Relaxed structures: TiNb2Mo3

Biaxial strain was applied to TiNb2Mo3 in the (100) plane. Positive strain is tensile. Indices refer to the conventional cell of the ordered crystal (Cmm2). The atoms and the rest of the lattice relaxed, so that the only stress is the imposed one.

TiNb2Mo3 (Cmm2), relaxed in vdW-DF2 (VASP):
{"group": "Cmm2", "cell": {"a": 3.27, "b": 4.648, "c": 13.929}, "sites": [["Mo", "2a", 0, 0, 0.6709], ["Mo", "2a", 0, 0, 0.991], ["Mo", "2b", 0, 0.5, 0.8309], ["Nb", "2a", 0, 0, 0.3379], ["Nb", "2b", 0, 0.5, 0.1589], ["Ti", "2b", 0, 0.5, 0.5104]]}

TiNb2Mo3 (Cmm2), relaxed in HSE06 (our DFT code):
{"group": "Cmm2", "cell": {"a": 3.166, "b": 4.517, "c": 13.695}, "sites": [["Mo", "2a", 0, 0, 0.6735], ["Mo", "2a", 0, 0, 0.9891], ["Mo", "2b", 0, 0.5, 0.8313], ["Nb", "2a", 0, 0, 0.3373], ["Nb", "2b", 0, 0.5, 0.1559], ["Ti", "2b", 0, 0.5, 0.5129]]}

TiNb2Mo3 (Cmm2), +1.2% biaxial strain in the (100) plane, relaxed in r2SCAN (our DFT code):
{"group": "Cmm2", "cell": {"a": 3.165, "b": 4.595, "c": 13.83}, "sites": [["Mo", "2a", 0, 0, 0.6734], ["Mo", "2a", 0, 0, 0.9895], ["Mo", "2b", 0, 0.5, 0.8314], ["Nb", "2a", 0, 0, 0.3363], ["Nb", "2b", 0, 0.5, 0.1563], ["Ti", "2b", 0, 0.5, 0.513]]}

TiNb2Mo3 (Cmm2), +1.2% biaxial strain in the (100) plane, relaxed in PBEsol (our DFT code):
{"group": "Cmm2", "cell": {"a": 3.14, "b": 4.559, "c": 13.698}, "sites": [["Mo", "2a", 0, 0, 0.6726], ["Mo", "2a", 0, 0, 0.9903], ["Mo", "2b", 0, 0.5, 0.8313], ["Nb", "2a", 0, 0, 0.3363], ["Nb", "2b", 0, 0.5, 0.1573], ["Ti", "2b", 0, 0.5, 0.5121]]}

TiNb2Mo3 (Cmm2), +1.2% biaxial strain in the (100) plane, relaxed in vdW-DF2 (VASP):
{"group": "Cmm2", "cell": {"a": 3.237, "b": 4.704, "c": 14.097}, "sites": [["Mo", "2a", 0, 0, 0.6718], ["Mo", "2a", 0, 0, 0.9905], ["Mo", "2b", 0, 0.5, 0.8311], ["Nb", "2a", 0, 0, 0.3371], ["Nb", "2b", 0, 0.5, 0.1578], ["Ti", "2b", 0, 0.5, 0.5117]]}

TiNb2Mo3 (Cmm2), +1.2% biaxial strain in the (100) plane, relaxed in HSE06 (our DFT code):
{"group": "Cmm2", "cell": {"a": 3.14, "b": 4.571, "c": 13.855}, "sites": [["Mo", "2a", 0, 0, 0.6744], ["Mo", "2a", 0, 0, 0.9884], ["Mo", "2b", 0, 0.5, 0.8315], ["Nb", "2a", 0, 0, 0.3363], ["Nb", "2b", 0, 0.5, 0.1546], ["Ti", "2b", 0, 0.5, 0.5148]]}

TiNb2Mo3 (Cmm2), +2.4% biaxial strain in the (100) plane, relaxed in r2SCAN (our DFT code):
{"group": "Cmm2", "cell": {"a": 3.135, "b": 4.65, "c": 13.994}, "sites": [["Mo", "2a", 0, 0, 0.6745], ["Mo", "2a", 0, 0, 0.989], ["Mo", "2b", 0, 0.5, 0.8315], ["Nb", "2a", 0, 0, 0.3352], ["Nb", "2b", 0, 0.5, 0.1549], ["Ti", "2b", 0, 0.5, 0.5149]]}

TiNb2Mo3 (Cmm2), +2.4% biaxial strain in the (100) plane, relaxed in PBEsol (our DFT code):
{"group": "Cmm2", "cell": {"a": 3.11, "b": 4.613, "c": 13.86}, "sites": [["Mo", "2a", 0, 0, 0.6737], ["Mo", "2a", 0, 0, 0.9898], ["Mo", "2b", 0, 0.5, 0.8315], ["Nb", "2a", 0, 0, 0.3352], ["Nb", "2b", 0, 0.5, 0.156], ["Ti", "2b", 0, 0.5, 0.5139]]}

TiNb2Mo3 (Cmm2), +2.4% biaxial strain in the (100) plane, relaxed in vdW-DF2 (VASP):
{"group": "Cmm2", "cell": {"a": 3.204, "b": 4.76, "c": 14.264}, "sites": [["Mo", "2a", 0, 0, 0.6728], ["Mo", "2a", 0, 0, 0.9901], ["Mo", "2b", 0, 0.5, 0.8312], ["Nb", "2a", 0, 0, 0.336], ["Nb", "2b", 0, 0.5, 0.1566], ["Ti", "2b", 0, 0.5, 0.5133]]}

TiNb2Mo3 (Cmm2), +2.4% biaxial strain in the (100) plane, relaxed in HSE06 (our DFT code):
{"group": "Cmm2", "cell": {"a": 3.115, "b": 4.625, "c": 14.019}, "sites": [["Mo", "2a", 0, 0, 0.6754], ["Mo", "2a", 0, 0, 0.9879], ["Mo", "2b", 0, 0.5, 0.8317], ["Nb", "2a", 0, 0, 0.3349], ["Nb", "2b", 0, 0.5, 0.1532], ["Ti", "2b", 0, 0.5, 0.5169]]}

TiNb2Mo3 (Cmm2), +3.6% biaxial strain in the (100) plane, relaxed in r2SCAN (our DFT code):
{"group": "Cmm2", "cell": {"a": 3.107, "b": 4.704, "c": 14.158}, "sites": [["Mo", "2a", 0, 0, 0.6757], ["Mo", "2a", 0, 0, 0.9884], ["Mo", "2b", 0, 0.5, 0.8317], ["Nb", "2a", 0, 0, 0.334], ["Nb", "2b", 0, 0.5, 0.1536], ["Ti", "2b", 0, 0.5, 0.5166]]}

TiNb2Mo3 (Cmm2), +3.6% biaxial strain in the (100) plane, relaxed in PBEsol (our DFT code):
{"group": "Cmm2", "cell": {"a": 3.082, "b": 4.667, "c": 14.023}, "sites": [["Mo", "2a", 0, 0, 0.6749], ["Mo", "2a", 0, 0, 0.9892], ["Mo", "2b", 0, 0.5, 0.8317], ["Nb", "2a", 0, 0, 0.3341], ["Nb", "2b", 0, 0.5, 0.1547], ["Ti", "2b", 0, 0.5, 0.5155]]}

TiNb2Mo3 (Cmm2), +3.6% biaxial strain in the (100) plane, relaxed in vdW-DF2 (VASP):
{"group": "Cmm2", "cell": {"a": 3.173, "b": 4.815, "c": 14.431}, "sites": [["Mo", "2a", 0, 0, 0.6739], ["Mo", "2a", 0, 0, 0.9896], ["Mo", "2b", 0, 0.5, 0.8314], ["Nb", "2a", 0, 0, 0.3348], ["Nb", "2b", 0, 0.5, 0.1553], ["Ti", "2b", 0, 0.5, 0.5149]]}

TiNb2Mo3 (Cmm2), +3.6% biaxial strain in the (100) plane, relaxed in HSE06 (our DFT code):
{"group": "Cmm2", "cell": {"a": 3.091, "b": 4.68, "c": 14.184}, "sites": [["Mo", "2a", 0, 0, 0.6766], ["Mo", "2a", 0, 0, 0.9874], ["Mo", "2b", 0, 0.5, 0.8318], ["Nb", "2a", 0, 0, 0.3336], ["Nb", "2b", 0, 0.5, 0.1519], ["Ti", "2b", 0, 0.5, 0.5188]]}

TiNb2Mo3 (Cmm2), +3.6% biaxial strain in the (100) plane, other dimensions held, relaxed in r2SCAN (our DFT code):
{"group": "Cmm2", "cell": {"a": 3.194, "b": 4.704, "c": 14.158}, "sites": [["Mo", "2a", 0, 0, 0.6761], ["Mo", "2a", 0, 0, 0.9879], ["Mo", "2b", 0, 0.5, 0.8319], ["Nb", "2a", 0, 0, 0.334], ["Nb", "2b", 0, 0.5, 0.153], ["Ti", "2b", 0, 0.5, 0.5171]]}

TiNb2Mo3 (Cmm2), +3.6% biaxial strain in the (100) plane, other dimensions held, relaxed in PBEsol (our DFT code):
{"group": "Cmm2", "cell": {"a": 3.17, "b": 4.667, "c": 14.023}, "sites": [["Mo", "2a", 0, 0, 0.6754], ["Mo", "2a", 0, 0, 0.9888], ["Mo", "2b", 0, 0.5, 0.8319], ["Nb", "2a", 0, 0, 0.3338], ["Nb", "2b", 0, 0.5, 0.1541], ["Ti", "2b", 0, 0.5, 0.5161]]}

TiNb2Mo3 (Cmm2), +3.6% biaxial strain in the (100) plane, other dimensions held, relaxed in vdW-DF2 (VASP):
{"group": "Cmm2", "cell": {"a": 3.269, "b": 4.815, "c": 14.431}, "sites": [["Mo", "2a", 0, 0, 0.6744], ["Mo", "2a", 0, 0, 0.9892], ["Mo", "2b", 0, 0.5, 0.8316], ["Nb", "2a", 0, 0, 0.3347], ["Nb", "2b", 0, 0.5, 0.1548], ["Ti", "2b", 0, 0.5, 0.5153]]}

TiNb2Mo3 (Cmm2), +3.6% biaxial strain in the (100) plane, other dimensions held, relaxed in HSE06 (our DFT code):
{"group": "Cmm2", "cell": {"a": 3.167, "b": 4.68, "c": 14.184}, "sites": [["Mo", "2a", 0, 0, 0.677], ["Mo", "2a", 0, 0, 0.9869], ["Mo", "2b", 0, 0.5, 0.832], ["Nb", "2a", 0, 0, 0.3335], ["Nb", "2b", 0, 0.5, 0.1512], ["Ti", "2b", 0, 0.5, 0.5194]]}
